Relaxed structures: AuIn3SnSb

In AuIn3SnSb, one Sn atom in 4 was replaced by Ga or Bi. All runs used one cell of 24 atoms, in which the atoms and the lattice relaxed.

AuIn3SnSb (Pmm2), relaxed in r2SCAN (doubtful):
{"group": "Pmm2", "cell": {"a": 4.704, "b": 4.781, "c": 7.391}, "sites": [["Au", "1a", 0, 0, 0.9955], ["In", "1b", 0, 0.5, 0.231], ["In", "1b", 0, 0.5, 0.776], ["In", "1c", 0.5, 0, 0.7723], ["Sb", "1c", 0.5, 0, 0.2178], ["Sn", "1d", 0.5, 0.5, 0.5073]]}

AuIn3SnSb (Pmm2), relaxed in PBEsol:
{"group": "Pmm2", "cell": {"a": 4.661, "b": 4.739, "c": 7.347}, "sites": [["Au", "1a", 0, 0, 0.997], ["In", "1b", 0, 0.5, 0.2292], ["In", "1b", 0, 0.5, 0.7765], ["In", "1c", 0.5, 0, 0.7724], ["Sb", "1c", 0.5, 0, 0.2198], ["Sn", "1d", 0.5, 0.5, 0.5051]]}

AuIn3SnSb (Pmm2), relaxed in HISS:
{"group": "Pmm2", "cell": {"a": 4.672, "b": 4.784, "c": 7.365}, "sites": [["Au", "1a", 0, 0, 0.9973], ["In", "1b", 0, 0.5, 0.2303], ["In", "1b", 0, 0.5, 0.7754], ["In", "1c", 0.5, 0, 0.7725], ["Sb", "1c", 0.5, 0, 0.2188], ["Sn", "1d", 0.5, 0.5, 0.5056]]}

AuIn3SnSb (Pmm2), relaxed in HSE06:
{"group": "Pmm2", "cell": {"a": 4.688, "b": 4.838, "c": 7.359}, "sites": [["Au", "1b", 0, 0.5, 0.9982], ["In", "1a", 0, 0, 0.2284], ["In", "1a", 0, 0, 0.7757], ["In", "1d", 0.5, 0.5, 0.7718], ["Sb", "1d", 0.5, 0.5, 0.2221], ["Sn", "1c", 0.5, 0, 0.5037]]}

Ga substituting for Sn in AuIn3SnSb (Pmm2), 1 in 4, relaxed in r2SCAN:
{"group": "Imm2", "cell": {"a": 9.26, "b": 10.12, "c": 13.831}, "sites": [["Au", "8e", 0.2469, 0.2495, 0.2518], ["Ga", "2a", 0, 0, 0.4879], ["In", "4c", 0.2391, 0, 0.638], ["In", "4c", 0.2403, 0.5, 0.3603], ["In", "4c", 0.2452, 0, 0.3679], ["In", "4c", 0.2497, 0.5, 0.6444], ["In", "4d", 0, 0.2499, 0.3748], ["In", "4d", 0, 0.2598, 0.8644], ["Sb", "4d", 0, 0.2226, 0.6207], ["Sb", "4d", 0, 0.2353, 0.1272], ["Sn", "2a", 0, 0, 0.9883], ["Sn", "2b", 0, 0.5, 0.0104], ["Sn", "2b", 0, 0.5, 0.5106]]}

Ga substituting for Sn in AuIn3SnSb (Pmm2), 1 in 4, relaxed in PBEsol:
{"group": "Imm2", "cell": {"a": 9.342, "b": 9.883, "c": 13.724}, "sites": [["Au", "8e", 0.2489, 0.2504, 0.7508], ["Ga", "2a", 0, 0, 0.9968], ["In", "4c", 0.24, 0, 0.8683], ["In", "4c", 0.2407, 0, 0.1326], ["In", "4c", 0.2471, 0.5, 0.1407], ["In", "4c", 0.2485, 0.5, 0.861], ["In", "4d", 0, 0.2435, 0.8732], ["In", "4d", 0, 0.2516, 0.3656], ["Sb", "4d", 0, 0.2373, 0.1262], ["Sb", "4d", 0, 0.2513, 0.6323], ["Sn", "2a", 0, 0, 0.5001], ["Sn", "2b", 0, 0.5, 0.0008], ["Sn", "2b", 0, 0.5, 0.4993]]}

Ga substituting for Sn in AuIn3SnSb (Pmm2), 1 in 4, relaxed in HSE06:
{"group": "Imm2", "cell": {"a": 9.409, "b": 10.019, "c": 13.81}, "sites": [["Au", "8e", 0.2478, 0.251, 0.2501], ["Ga", "2a", 0, 0, 0.4944], ["In", "4c", 0.2401, 0, 0.6343], ["In", "4c", 0.2421, 0, 0.3689], ["In", "4c", 0.2467, 0.5, 0.3626], ["In", "4c", 0.2479, 0.5, 0.6416], ["In", "4d", 0, 0.2466, 0.373], ["In", "4d", 0, 0.2537, 0.8637], ["Sb", "4d", 0, 0.2327, 0.6247], ["Sb", "4d", 0, 0.2478, 0.1307], ["Sn", "2a", 0, 0, 0.998], ["Sn", "2b", 0, 0.5, 0.0031], ["Sn", "2b", 0, 0.5, 0.5054]]}

Bi substituting for Sn in AuIn3SnSb (Pmm2), 1 in 4, relaxed in r2SCAN (doubtful):
{"group": "Imm2", "cell": {"a": 9.249, "b": 9.269, "c": 15.644}, "sites": [["Au", "8e", 0.2488, 0.2507, 0.2465], ["Bi", "2b", 0, 0.5, 0.5167], ["In", "4c", 0.2403, 0, 0.1422], ["In", "4c", 0.2481, 0, 0.3654], ["In", "4c", 0.2495, 0.5, 0.1361], ["In", "4c", 0.2496, 0, 0.8632], ["In", "4d", 0, 0.2416, 0.6418], ["In", "4d", 0, 0.2519, 0.137], ["Sb", "4d", 0, 0.2506, 0.3537], ["Sb", "4d", 0, 0.2529, 0.8545], ["Sn", "2a", 0, 0, 0.0019], ["Sn", "2a", 0, 0, 0.5041], ["Sn", "2b", 0, 0.5, 0.0033]]}

Bi substituting for Sn in AuIn3SnSb (Pmm2), 1 in 4, relaxed in PBEsol:
{"group": "Imm2", "cell": {"a": 9.174, "b": 9.191, "c": 15.535}, "sites": [["Au", "8e", 0.2492, 0.2508, 0.2523], ["Bi", "2b", 0, 0.5, 0.9901], ["In", "4c", 0.2439, 0, 0.3585], ["In", "4c", 0.2483, 0.5, 0.3622], ["In", "4d", 0, 0.243, 0.8581], ["In", "4d", 0, 0.2467, 0.1373], ["In", "4d", 0, 0.2486, 0.6358], ["In", "4d", 0, 0.2501, 0.3629], ["Sb", "4c", 0.2478, 0.5, 0.6437], ["Sb", "4c", 0.2496, 0, 0.645], ["Sn", "2a", 0, 0, 0.4978], ["Sn", "2a", 0, 0, 0.9976], ["Sn", "2b", 0, 0.5, 0.4982]]}

Bi substituting for Sn in AuIn3SnSb (Pmm2), 1 in 4, relaxed in HISS:
{"group": "Imm2", "cell": {"a": 9.249, "b": 9.331, "c": 15.4}, "sites": [["Au", "8e", 0.2477, 0.2509, 0.2475], ["Bi", "2b", 0, 0.5, 0.5188], ["In", "4c", 0.2389, 0, 0.1425], ["In", "4c", 0.2494, 0, 0.3653], ["In", "4c", 0.2497, 0.5, 0.1353], ["In", "4c", 0.2498, 0.5, 0.364], ["In", "4d", 0, 0.2408, 0.6416], ["In", "4d", 0, 0.2513, 0.1361], ["Sb", "4d", 0, 0.2519, 0.8529], ["Sb", "4d", 0, 0.2521, 0.3545], ["Sn", "2a", 0, 0, 0.0013], ["Sn", "2a", 0, 0, 0.5024], ["Sn", "2b", 0, 0.5, 0.0031]]}

Bi substituting for Sn in AuIn3SnSb (Pmm2), 1 in 4, relaxed in HSE06:
{"group": "Imm2", "cell": {"a": 9.349, "b": 9.47, "c": 15.235}, "sites": [["Au", "8e", 0.2475, 0.2514, 0.2482], ["Bi", "2b", 0, 0.5, 0.5169], ["In", "4c", 0.2397, 0, 0.1434], ["In", "4c", 0.2486, 0, 0.3641], ["In", "4c", 0.249, 0.5, 0.1354], ["In", "4c", 0.2495, 0.5, 0.3636], ["In", "4d", 0, 0.2413, 0.6412], ["In", "4d", 0, 0.2511, 0.1357], ["Sb", "4d", 0, 0.2504, 0.8545], ["Sb", "4d", 0, 0.2517, 0.3564], ["Sn", "2a", 0, 0, 0.0012], ["Sn", "2a", 0, 0, 0.5006], ["Sn", "2b", 0, 0.5, 0.9997]]}
